Relaxed structures: Ga4Al4P7As

In Ga4Al4P7As, one Al atom in 12 (site 4 of 4) was replaced by Si or Zn. All runs used one cell of 48 atoms, in which the atoms and the lattice relaxed.

Ga4Al4P7As (R3m), relaxed in r2SCAN:
{"group": "R3m", "cell": {"a": 3.883, "c": 76.103}, "sites": [["Al", "3a", 0, 0, 0.25], ["Al", "3a", 0, 0, 0.5004], ["Al", "3a", 0, 0, 0.751], ["Al", "3a", 0, 0, 0.8752], ["As", "3a", 0, 0, 0.7187], ["Ga", "3a", 0, 0, 0.1256], ["Ga", "3a", 0, 0, 0.3738], ["Ga", "3a", 0, 0, 0.6247], ["Ga", "3a", 0, 0, 0.9993], ["P", "3a", 0, 0, 0.0945], ["P", "3a", 0, 0, 0.2188], ["P", "3a", 0, 0, 0.3428], ["P", "3a", 0, 0, 0.4692], ["P", "3a", 0, 0, 0.5936], ["P", "3a", 0, 0, 0.844], ["P", "3a", 0, 0, 0.9683]]}

Ga4Al4P7As (R3m), relaxed in PBEsol:
{"group": "R3m", "cell": {"a": 3.876, "c": 75.968}, "sites": [["Al", "3a", 0, 0, 0.1248], ["Al", "3a", 0, 0, 0.249], ["Al", "3a", 0, 0, 0.4996], ["Al", "3a", 0, 0, 0.7499], ["As", "3a", 0, 0, 0.2813], ["Ga", "3a", 0, 0, 0.0007], ["Ga", "3a", 0, 0, 0.3752], ["Ga", "3a", 0, 0, 0.6263], ["Ga", "3a", 0, 0, 0.8744], ["P", "3a", 0, 0, 0.0317], ["P", "3a", 0, 0, 0.156], ["P", "3a", 0, 0, 0.4063], ["P", "3a", 0, 0, 0.5308], ["P", "3a", 0, 0, 0.6572], ["P", "3a", 0, 0, 0.7811], ["P", "3a", 0, 0, 0.9055]]}

Ga4Al4P7As (R3m), relaxed in r2SCAN+D3(BJ)-ATM:
{"group": "R3m", "cell": {"a": 3.869, "c": 75.844}, "sites": [["Al", "3a", 0, 0, 0.1248], ["Al", "3a", 0, 0, 0.249], ["Al", "3a", 0, 0, 0.4996], ["Al", "3a", 0, 0, 0.75], ["As", "3a", 0, 0, 0.2813], ["Ga", "3a", 0, 0, 0.0007], ["Ga", "3a", 0, 0, 0.3753], ["Ga", "3a", 0, 0, 0.6262], ["Ga", "3a", 0, 0, 0.8744], ["P", "3a", 0, 0, 0.0317], ["P", "3a", 0, 0, 0.156], ["P", "3a", 0, 0, 0.4064], ["P", "3a", 0, 0, 0.5308], ["P", "3a", 0, 0, 0.6572], ["P", "3a", 0, 0, 0.7812], ["P", "3a", 0, 0, 0.9055]]}

Ga4Al4P7As (R3m), relaxed in CAM-B3LYP:
{"group": "R3m", "cell": {"a": 3.885, "c": 76.136}, "sites": [["Al", "3a", 0, 0, 0.1248], ["Al", "3a", 0, 0, 0.249], ["Al", "3a", 0, 0, 0.4996], ["Al", "3a", 0, 0, 0.75], ["As", "3a", 0, 0, 0.2812], ["Ga", "3a", 0, 0, 0.0006], ["Ga", "3a", 0, 0, 0.3753], ["Ga", "3a", 0, 0, 0.6261], ["Ga", "3a", 0, 0, 0.8744], ["P", "3a", 0, 0, 0.0317], ["P", "3a", 0, 0, 0.156], ["P", "3a", 0, 0, 0.4065], ["P", "3a", 0, 0, 0.5307], ["P", "3a", 0, 0, 0.6571], ["P", "3a", 0, 0, 0.7812], ["P", "3a", 0, 0, 0.9055]]}

Ga4Al4P7As (R3m), relaxed in HSE06:
{"group": "R3m", "cell": {"a": 3.887, "c": 76.171}, "sites": [["Al", "3a", 0, 0, 0.2499], ["Al", "3a", 0, 0, 0.5004], ["Al", "3a", 0, 0, 0.751], ["Al", "3a", 0, 0, 0.8752], ["As", "3a", 0, 0, 0.7188], ["Ga", "3a", 0, 0, 0.1257], ["Ga", "3a", 0, 0, 0.3738], ["Ga", "3a", 0, 0, 0.6246], ["Ga", "3a", 0, 0, 0.9993], ["P", "3a", 0, 0, 0.0945], ["P", "3a", 0, 0, 0.2188], ["P", "3a", 0, 0, 0.3428], ["P", "3a", 0, 0, 0.4693], ["P", "3a", 0, 0, 0.5935], ["P", "3a", 0, 0, 0.844], ["P", "3a", 0, 0, 0.9682]]}

Si substituting for Al (site 4 of 4) in Ga4Al4P7As (R3m), 1 in 12, spin-polarized, relaxed in r2SCAN:
48
Lattice="-5.8239 -3.3624 -0.0016 -0.002 -6.7214 -0.0008 1.9467 1.1239 25.2328" pbc="T T T"
P -3.882 -4.482 0.694
P 0 -4.48 0.695
P -1.941 -1.12 0.683
Ga -1.941 -1.12 3.043
Ga -3.882 -4.481 3.05
Ga 0 -4.48 3.051
As -1.941 -5.603 3.929
As -3.88 -2.24 3.93
As -0.001 -2.239 3.93
Al -1.941 -5.603 6.385
Al -3.882 -2.241 6.385
Al -0.001 -2.238 6.386
P -3.883 -6.721 7.155
P -1.941 -3.361 7.156
P 0.002 0.001 7.162
Ga -3.883 -6.721 9.524
Ga -1.94 -3.361 9.525
Ga 0.002 0.001 9.535
P -3.878 -4.483 10.312
P 0 -4.476 10.313
P -1.943 -1.122 10.312
Al -3.877 -4.483 12.68
Al 0.001 -4.475 12.681
Al -1.944 -1.122 12.681
P -1.929 -5.607 13.461
P -3.892 -2.247 13.461
P 0.001 -2.226 13.461
Al -1.941 -5.6 15.829
Al -3.878 -2.239 15.83
Al 0.002 -2.239 15.829
P -3.881 -6.72 16.553
P -1.938 -3.36 16.553
P 0.004 0.002 16.689
Al -3.881 -6.72 18.884
Al -1.938 -3.36 18.885
Si 0.005 0.003 18.983
P -3.912 -4.458 19.65
P 0.005 -4.518 19.651
P -1.904 -1.099 19.65
Ga -3.895 -4.47 22.027
Ga 0.004 -4.497 22.028
Ga -1.921 -1.109 22.028
P -1.945 -5.594 22.784
P -3.869 -2.234 22.784
P 0.005 -2.246 22.785
Ga -1.941 -5.596 25.152
Ga -3.873 -2.236 25.152
Ga 0.005 -2.242 25.153

Si substituting for Al (site 4 of 4) in Ga4Al4P7As (R3m), 1 in 12, spin-polarized, relaxed in PBEsol:
48
Lattice="-5.8159 -3.3578 -0.0011 -0.0015 -6.7129 -0.0005 1.9423 1.1214 25.1697" pbc="T T T"
P -3.876 -4.475 0.687
P 0 -4.474 0.688
P -1.937 -1.119 0.672
Ga -3.877 -4.475 3.037
Ga 0 -4.475 3.038
Ga -1.938 -1.119 3.026
As -1.938 -5.596 3.916
As -3.874 -2.237 3.916
As -0.001 -2.235 3.916
Al -1.938 -5.597 6.37
Al -3.877 -2.239 6.37
Al -0.002 -2.235 6.37
P -3.879 -6.713 7.141
P -1.939 -3.358 7.141
P 0.001 0.001 7.149
Ga -3.879 -6.714 9.504
Ga -1.939 -3.357 9.504
Ga 0 0 9.516
P -3.874 -4.478 10.286
P -0.001 -4.471 10.286
P -1.942 -1.121 10.285
Al -3.872 -4.479 12.65
Al -0.001 -4.469 12.651
Al -1.944 -1.122 12.651
P -1.927 -5.601 13.428
P -3.889 -2.245 13.429
P 0 -2.223 13.429
Al -1.937 -5.595 15.792
Al -3.875 -2.237 15.793
Al 0 -2.236 15.792
P -3.877 -6.712 16.513
P -1.937 -3.357 16.514
P 0.003 0.002 16.648
Al -3.876 -6.711 18.843
Al -1.936 -3.356 18.843
Si 0.004 0.002 18.933
P 0.004 -4.52 19.607
P -3.914 -4.45 19.606
P -1.895 -1.094 19.607
Ga -3.892 -4.463 21.979
Ga 0.003 -4.494 21.979
Ga -1.917 -1.107 21.979
P -1.946 -5.586 22.724
P -3.862 -2.23 22.724
P 0.004 -2.248 22.725
Ga -1.94 -5.589 25.086
Ga -3.867 -2.233 25.086
Ga 0.004 -2.241 25.086

Si substituting for Al (site 4 of 4) in Ga4Al4P7As (R3m), 1 in 12, spin-polarized, relaxed in r2SCAN+D3(BJ)-ATM:
48
Lattice="-5.8031 -3.3504 -0.0018 -0.0021 -6.6971 -0.0009 1.9402 1.1202 25.1485" pbc="T T T"
P -3.868 -4.465 0.692
P 0 -4.464 0.693
P -1.934 -1.116 0.68
Ga -3.868 -4.465 3.04
Ga 0 -4.464 3.041
Ga -1.934 -1.116 3.032
As -1.934 -5.583 3.916
As -3.866 -2.232 3.917
As -0.001 -2.23 3.917
Al -1.934 -5.583 6.363
Al -3.868 -2.233 6.364
Al -0.001 -2.23 6.364
P -3.869 -6.697 7.131
P -1.934 -3.349 7.132
P 0.002 0.001 7.139
Ga -3.869 -6.697 9.492
Ga -1.933 -3.349 9.493
Ga 0.002 0.001 9.504
P -3.864 -4.467 10.277
P 0 -4.46 10.278
P -1.936 -1.118 10.277
Al -3.863 -4.467 12.637
Al 0.001 -4.458 12.638
Al -1.937 -1.118 12.638
P -1.922 -5.587 13.415
P -3.878 -2.239 13.416
P 0.002 -2.217 13.416
Al -1.933 -5.58 15.776
Al -3.865 -2.231 15.777
Al 0.002 -2.23 15.776
P -3.867 -6.695 16.496
P -1.931 -3.348 16.497
P 0.004 0.002 16.635
Al -3.866 -6.695 18.819
Al -1.931 -3.348 18.82
Si 0.005 0.003 18.922
P 0.005 -4.501 19.585
P -3.898 -4.442 19.584
P -1.896 -1.095 19.585
Ga -3.88 -4.453 21.953
Ga 0.004 -4.48 21.954
Ga -1.913 -1.105 21.954
P -1.938 -5.574 22.709
P -3.855 -2.226 22.708
P 0.005 -2.238 22.71
Ga -1.933 -5.575 25.068
Ga -3.858 -2.227 25.068
Ga 0.006 -2.233 25.068

Si substituting for Al (site 4 of 4) in Ga4Al4P7As (R3m), 1 in 12, spin-polarized, relaxed in CAM-B3LYP:
48
Lattice="-5.8256 -3.3634 -0.0002 0.003 -6.7321 -0.0001 1.9426 1.1216 25.2368" pbc="T T T"
P -3.883 -4.487 0.698
P 0.002 -4.488 0.698
P -1.942 -1.121 0.69
Ga -3.883 -4.486 3.059
Ga 0.002 -4.488 3.059
Ga -1.942 -1.121 3.054
As -1.94 -5.611 3.934
As -3.884 -2.242 3.934
As -0.001 -2.244 3.934
Al -1.94 -5.61 6.387
Al -3.884 -2.243 6.387
Al 0 -2.243 6.388
P -3.883 -6.731 7.157
P -1.942 -3.366 7.158
P -0.001 0 7.162
Ga -3.882 -6.73 9.529
Ga -1.941 -3.365 9.53
Ga 0 0 9.537
P -3.881 -4.488 10.319
P 0.001 -4.485 10.319
P -1.945 -1.123 10.319
Al -3.879 -4.488 12.687
Al 0.002 -4.484 12.687
Al -1.945 -1.123 12.687
P -1.929 -5.615 13.468
P -3.895 -2.249 13.467
P 0.001 -2.231 13.468
Al -1.942 -5.607 15.84
Al -3.88 -2.24 15.838
Al 0.002 -2.247 15.84
P -3.882 -6.731 16.557
P -1.942 -3.365 16.557
P 0 0 16.689
Al -3.877 -6.729 18.889
Al -1.937 -3.362 18.889
Si 0.004 0.002 18.992
P -3.902 -4.476 19.64
P 0.001 -4.51 19.641
P -1.918 -1.107 19.641
Ga -3.893 -4.479 22.018
Ga 0.004 -4.5 22.019
Ga -1.928 -1.113 22.02
P -1.944 -5.605 22.785
P -3.877 -2.238 22.784
P 0.002 -2.25 22.785
Ga -1.942 -5.607 25.155
Ga -3.88 -2.24 25.154
Ga 0.002 -2.247 25.155

Si substituting for Al (site 4 of 4) in Ga4Al4P7As (R3m), 1 in 12, spin-polarized, relaxed in HSE06:
48
Lattice="-5.828 -3.3648 0.0002 0.0007 -6.7309 0.0001 1.9421 1.1212 25.247" pbc="T T T"
P -3.885 -4.487 0.695
P 0 -4.487 0.695
P -1.943 -1.122 0.683
Ga -1.943 -1.122 3.049
Ga -3.885 -4.487 3.057
Ga 0 -4.487 3.057
As -1.942 -5.611 3.94
As -3.884 -2.243 3.94
As -0.001 -2.243 3.94
Al -1.941 -5.61 6.397
Al -3.886 -2.243 6.397
Al -0.001 -2.242 6.397
P -3.886 -6.73 7.167
P -1.943 -3.366 7.167
P 0 0 7.172
Ga -3.885 -6.73 9.541
Ga -1.942 -3.365 9.541
Ga 0 0 9.55
P -3.882 -4.489 10.329
P 0 -4.484 10.328
P -1.946 -1.123 10.328
Al -3.88 -4.49 12.697
Al 0.001 -4.482 12.697
Al -1.947 -1.124 12.696
P -1.93 -5.616 13.473
P -3.897 -2.25 13.473
P 0 -2.23 13.473
Al -1.944 -5.608 15.841
Al -3.885 -2.243 15.84
Al 0 -2.245 15.841
P -3.886 -6.731 16.558
P -1.943 -3.366 16.558
P -0.001 0 16.692
Al -3.885 -6.73 18.888
Al -1.942 -3.365 18.888
Si 0 0 18.98
P -3.924 -4.466 19.649
P 0 -4.531 19.649
P -1.905 -1.1 19.649
Ga -3.902 -4.478 22.031
Ga 0 -4.507 22.031
Ga -1.927 -1.112 22.031
P -1.952 -5.604 22.791
P 0 -2.254 22.791
P -3.877 -2.239 22.791
Ga -1.947 -5.607 25.164
Ga -3.882 -2.241 25.164
Ga -0.001 -2.249 25.164

Zn substituting for Al (site 4 of 4) in Ga4Al4P7As (R3m), 1 in 12, relaxed in r2SCAN:
48
Lattice="-5.817 -3.3584 -0.0022 0.0024 -6.7211 -0.0011 1.946 1.1235 25.3709" pbc="T T T"
P -3.875 -4.478 0.715
P 0.004 -4.48 0.716
P -1.937 -1.118 0.72
Ga -3.872 -4.476 3.059
Ga 0.007 -4.478 3.061
Ga -1.934 -1.116 3.064
As -1.936 -5.598 3.966
As -3.877 -2.238 3.966
As 0.003 -2.24 3.967
Al -1.935 -5.598 6.428
Al -3.875 -2.237 6.428
Al 0.004 -2.239 6.429
P -3.874 -6.718 7.194
P -1.936 -3.358 7.195
P 0.002 0.001 7.195
Ga -3.874 -6.718 9.574
Ga -1.936 -3.359 9.575
Ga 0.002 0.001 9.574
P -3.877 -4.478 10.347
P 0.003 -4.481 10.348
P -1.937 -1.118 10.349
Al -3.879 -4.477 12.729
Al 0.003 -4.483 12.73
Al -1.936 -1.118 12.731
P -1.941 -5.598 13.496
P -3.875 -2.237 13.497
P 0.001 -2.244 13.497
Al -1.922 -5.608 15.888
Al -3.892 -2.247 15.89
Al 0.002 -2.223 15.889
P -3.877 -6.72 16.658
P -1.938 -3.36 16.659
P -0.001 -0.001 16.654
Al -3.87 -6.716 19.043
Al -1.932 -3.357 19.044
Zn 0.008 0.004 19.023
P -3.878 -4.475 19.805
P 0.005 -4.483 19.806
P -1.933 -1.116 19.805
Ga -3.862 -4.477 22.138
Ga 0.011 -4.469 22.139
Ga -1.933 -1.116 22.139
P -1.924 -5.598 22.948
P -3.874 -2.237 22.947
P 0.009 -2.23 22.949
Ga -1.925 -5.595 25.295
Ga -3.869 -2.234 25.294
Ga 0.011 -2.232 25.296

Zn substituting for Al (site 4 of 4) in Ga4Al4P7As (R3m), 1 in 12, relaxed in PBEsol:
48
Lattice="-5.8058 -3.352 -0.0026 0.0017 -6.707 -0.0013 1.9438 1.1223 25.3153" pbc="T T T"
P -3.868 -4.469 0.705
P 0.003 -4.47 0.706
P -1.933 -1.116 0.71
Ga -3.866 -4.468 3.044
Ga 0.005 -4.469 3.045
Ga -1.931 -1.115 3.049
As -1.932 -5.587 3.955
As -3.869 -2.234 3.955
As 0.003 -2.235 3.956
Al -1.931 -5.586 6.416
Al -3.867 -2.233 6.416
Al 0.004 -2.234 6.417
P -3.866 -6.704 7.184
P -1.932 -3.351 7.185
P 0.003 0.002 7.185
Ga -3.866 -6.704 9.557
Ga -1.932 -3.351 9.559
Ga 0.003 0.002 9.558
P -3.869 -4.469 10.326
P 0.003 -4.471 10.327
P -1.933 -1.116 10.327
Al -3.87 -4.468 12.704
Al 0.003 -4.473 12.706
Al -1.931 -1.115 12.706
P -1.936 -5.586 13.47
P -3.866 -2.232 13.472
P 0.002 -2.239 13.472
Al -1.917 -5.596 15.858
Al -3.884 -2.242 15.86
Al 0.002 -2.217 15.86
P -3.868 -6.705 16.625
P -1.934 -3.353 16.626
P 0 0 16.632
Al -3.863 -6.701 19.007
Al -1.927 -3.349 19.009
Zn 0.008 0.005 18.985
P -3.878 -4.46 19.756
P 0.006 -4.484 19.757
P -1.918 -1.107 19.756
Ga -3.853 -4.467 22.086
Ga 0.012 -4.458 22.087
Ga -1.929 -1.114 22.087
P -1.92 -5.586 22.891
P -3.865 -2.232 22.89
P 0.01 -2.225 22.892
Ga -1.921 -5.583 25.232
Ga -3.86 -2.229 25.232
Ga 0.012 -2.227 25.234

Zn substituting for Al (site 4 of 4) in Ga4Al4P7As (R3m), 1 in 12, relaxed in r2SCAN+D3(BJ)-ATM:
48
Lattice="-5.7964 -3.3466 -0.0022 0.0028 -6.698 -0.0011 1.9393 1.1197 25.2834" pbc="T T T"
P -3.861 -4.463 0.712
P 0.004 -4.464 0.713
P -1.93 -1.114 0.717
Ga -3.858 -4.46 3.049
Ga 0.008 -4.462 3.05
Ga -1.926 -1.112 3.053
As -1.928 -5.579 3.953
As -3.863 -2.23 3.953
As 0.003 -2.232 3.954
Al -1.927 -5.579 6.406
Al -3.861 -2.229 6.406
Al 0.004 -2.231 6.407
P -3.86 -6.695 7.17
P -1.929 -3.347 7.171
P 0.002 0.001 7.17
Ga -3.86 -6.695 9.541
Ga -1.929 -3.347 9.542
Ga 0.002 0.001 9.541
P -3.863 -4.463 10.311
P 0.003 -4.466 10.312
P -1.93 -1.114 10.313
Al -3.865 -4.462 12.685
Al 0.003 -4.468 12.686
Al -1.929 -1.114 12.687
P -1.934 -5.579 13.45
P -3.861 -2.229 13.451
P 0.001 -2.237 13.451
Al -1.915 -5.589 15.833
Al -3.878 -2.239 15.835
Al 0.002 -2.216 15.834
P -3.863 -6.696 16.601
P -1.932 -3.349 16.602
P -0.002 -0.001 16.598
Al -3.856 -6.692 18.977
Al -1.925 -3.345 18.978
Zn 0.008 0.005 18.957
P -3.865 -4.459 19.736
P 0.005 -4.469 19.737
P -1.925 -1.111 19.736
Ga -3.848 -4.461 22.062
Ga 0.012 -4.453 22.063
Ga -1.926 -1.112 22.063
P -1.917 -5.578 22.869
P -3.86 -2.228 22.868
P 0.01 -2.222 22.87
Ga -1.918 -5.576 25.208
Ga -3.855 -2.226 25.207
Ga 0.012 -2.225 25.209

Zn substituting for Al (site 4 of 4) in Ga4Al4P7As (R3m), 1 in 12, relaxed in HSE06:
48
Lattice="-5.8243 -3.3626 0 0.0003 -6.7258 0 1.9412 1.1208 25.4292" pbc="T T T"
P -3.882 -4.483 0.721
P 0.001 -4.484 0.721
P -1.941 -1.121 0.727
Ga -3.882 -4.483 3.07
Ga 0.001 -4.484 3.07
Ga -1.941 -1.121 3.075
As -1.941 -5.604 3.989
As -3.883 -2.242 3.989
As 0.001 -2.242 3.989
Al -1.942 -5.604 6.455
Al -3.883 -2.242 6.455
Al 0 -2.243 6.455
P -3.882 -6.726 7.22
P -1.941 -3.363 7.22
P 0 0 7.218
Ga -3.883 -6.726 9.606
Ga -1.942 -3.363 9.606
Ga 0 0 9.603
P -3.884 -4.483 10.38
P 0 -4.485 10.38
P -1.941 -1.121 10.38
Al -3.887 -4.482 12.762
Al -0.001 -4.488 12.762
Al -1.939 -1.12 12.762
P -1.947 -5.602 13.526
P -3.879 -2.239 13.526
P -0.001 -2.248 13.526
Al -1.928 -5.613 15.916
Al -3.897 -2.25 15.916
Al -0.001 -2.227 15.916
P -3.883 -6.726 16.691
P -1.942 -3.363 16.691
P -0.001 0 16.671
Zn 0.001 0 19.047
Al -3.882 -6.726 19.073
Al -1.941 -3.363 19.073
P -3.876 -4.488 19.851
P 0 -4.476 19.851
P -1.949 -1.125 19.851
Ga -3.875 -4.488 22.188
Ga 0 -4.475 22.188
Ga -1.949 -1.125 22.188
P -1.935 -5.608 23.003
P -3.889 -2.245 23.003
P 0 -2.235 23.003
Ga -1.939 -5.606 25.354
Ga -3.884 -2.243 25.354
Ga 0.001 -2.239 25.354
